Relaxed structures: Pd6Au5Al

Films of Pd6Au5Al with (001) faces were cut to different thicknesses. Each has the bulk's composition, and bare surfaces. Indices refer to the conventional cell of the ordered crystal (Immm). On the tetragonal axes of the simpler crystal in which Al and Au aren't told apart, (001) is of the type {110}. The in-plane lattice was held at the bulk's, and all atoms relaxed.

Pd6Au5Al (Immm), relaxed in PBEsol:
{"group": "Immm", "cell": {"a": 4.212, "b": 7.076, "c": 12.473}, "sites": [["Al", "2c", 0, 0, 0.5], ["Au", "2b", 0, 0.5, 0.5], ["Au", "4i", 0, 0, 0.1601], ["Au", "4j", 0, 0.5, 0.1785], ["Pd", "4g", 0, 0.2778, 0], ["Pd", "8l", 0, 0.2365, 0.3402]]}

The (001) surface of Pd6Au5Al (Immm), 6.2 Å film, relaxed in r2SCAN:
12
Lattice="6.8976 0 0 0 4.3286 0 0 0 17.4368" pbc="T T F"
Au 0 2.164 6.372
Au 3.449 2.164 6.747
Pd 1.576 0 6.755
Pd 5.321 0 6.755
Al 0 0 8.718
Au 3.449 0 8.718
Pd 1.464 2.164 8.718
Pd 5.434 2.164 8.718
Pd 1.576 0 10.682
Pd 5.321 0 10.682
Au 3.449 2.164 10.689
Au 0 2.164 11.064

The (001) surface of Pd6Au5Al (Immm), 6.2 Å film, relaxed in PBEsol:
12
Lattice="7.0768 0 0 0 4.2122 0 0 0 17.4368" pbc="T T F"
Au 0 2.106 6.448
Pd 1.639 0 6.786
Pd 5.438 0 6.786
Au 3.538 2.106 6.78
Al 0 0 8.718
Au 3.538 0 8.718
Pd 1.534 2.106 8.718
Pd 5.542 2.106 8.718
Pd 1.639 0 10.651
Pd 5.438 0 10.651
Au 3.538 2.106 10.657
Au 0 2.106 10.989

The (001) surface of Pd6Au5Al (Immm), 12.4 Å film, relaxed in r2SCAN:
24
Lattice="6.8976 0 0 0 4.3286 0 0 0 23.6611" pbc="T T F"
Au 0 2.164 6.271
Au 3.449 2.164 6.648
Pd 1.578 0 6.676
Pd 5.32 0 6.676
Al 0 0 8.635
Au 3.449 0 8.646
Pd 1.479 2.164 8.612
Pd 5.418 2.164 8.612
Pd 1.596 0 10.655
Pd 5.301 0 10.655
Au 3.449 2.164 10.665
Au 0 2.164 10.945
Au 3.449 0 12.716
Au 0 0 12.996
Pd 1.852 2.164 13.006
Pd 5.045 2.164 13.006
Pd 1.97 0 15.049
Pd 4.928 0 15.049
Au 0 2.164 15.015
Al 3.449 2.164 15.026
Au 0 0 17.013
Pd 1.871 2.164 16.985
Pd 5.027 2.164 16.985
Au 3.449 0 17.39

The (001) surface of Pd6Au5Al (Immm), 12.4 Å film, relaxed in PBEsol:
24
Lattice="7.0768 0 0 0 4.2122 0 0 0 23.6611" pbc="T T F"
Au 0 2.106 6.435
Pd 1.641 0 6.792
Pd 5.436 0 6.792
Au 3.538 2.106 6.771
Al 0 0 8.729
Au 3.538 0 8.726
Pd 1.551 2.106 8.693
Pd 5.526 2.106 8.693
Pd 1.673 0 10.717
Pd 5.404 0 10.717
Au 3.538 2.106 10.701
Au 0 2.106 10.934
Au 3.538 0 12.728
Pd 1.866 2.106 12.945
Pd 5.211 2.106 12.945
Au 0 0 12.96
Au 0 2.106 14.935
Al 3.538 2.106 14.932
Pd 1.987 0 14.968
Pd 5.089 0 14.968
Au 0 0 16.89
Pd 1.897 2.106 16.869
Pd 5.179 2.106 16.869
Au 3.538 0 17.226

The (001) surface of Pd6Au5Al (Immm), 18.7 Å film, relaxed in r2SCAN:
36
Lattice="6.8976 0 0 0 4.3286 0 0 0 29.8854" pbc="T T F"
Au 0 2.164 6.202
Pd 1.578 0 6.604
Pd 5.319 0 6.604
Au 3.449 2.164 6.574
Pd 1.484 2.164 8.537
Pd 5.414 2.164 8.537
Al 0 0 8.557
Au 3.449 0 8.569
Pd 1.598 0 10.57
Pd 5.3 0 10.57
Au 3.449 2.164 10.592
Au 0 2.164 10.861
Au 3.449 0 12.628
Au 0 0 12.905
Pd 1.846 2.164 12.929
Pd 5.052 2.164 12.929
Pd 1.951 0 14.943
Pd 4.947 0 14.943
Au 0 2.164 14.943
Al 3.449 2.164 14.943
Au 0 0 16.98
Pd 1.846 2.164 16.956
Pd 5.052 2.164 16.956
Au 3.449 0 17.257
Au 0 2.164 19.024
Pd 1.598 0 19.316
Pd 5.3 0 19.316
Au 3.449 2.164 19.293
Al 0 0 21.328
Au 3.449 0 21.317
Pd 1.484 2.164 21.349
Pd 5.414 2.164 21.349
Pd 1.578 0 23.282
Pd 5.319 0 23.282
Au 3.449 2.164 23.311
Au 0 2.164 23.683

The (001) surface of Pd6Au5Al (Immm), 18.7 Å film, relaxed in PBEsol:
36
Lattice="7.0768 0 0 0 4.2122 0 0 0 29.8854" pbc="T T F"
Au 0 2.106 6.438
Pd 1.642 0 6.791
Pd 5.435 0 6.791
Au 3.538 2.106 6.769
Al 0 0 8.725
Au 3.538 0 8.724
Pd 1.554 2.106 8.691
Pd 5.523 2.106 8.691
Pd 1.672 0 10.709
Pd 5.405 0 10.709
Au 3.538 2.106 10.702
Au 0 2.106 10.929
Au 3.538 0 12.718
Pd 1.863 2.106 12.946
Pd 5.214 2.106 12.946
Au 0 0 12.952
Pd 1.969 0 14.943
Pd 5.108 0 14.943
Au 0 2.106 14.943
Al 3.538 2.106 14.943
Au 0 0 16.934
Pd 1.863 2.106 16.939
Pd 5.214 2.106 16.939
Au 3.538 0 17.167
Au 0 2.106 18.956
Pd 1.672 0 19.176
Pd 5.405 0 19.176
Au 3.538 2.106 19.184
Al 0 0 21.16
Au 3.538 0 21.161
Pd 1.554 2.106 21.194
Pd 5.523 2.106 21.194
Pd 1.642 0 23.094
Pd 5.435 0 23.094
Au 3.538 2.106 23.117
Au 0 2.106 23.448
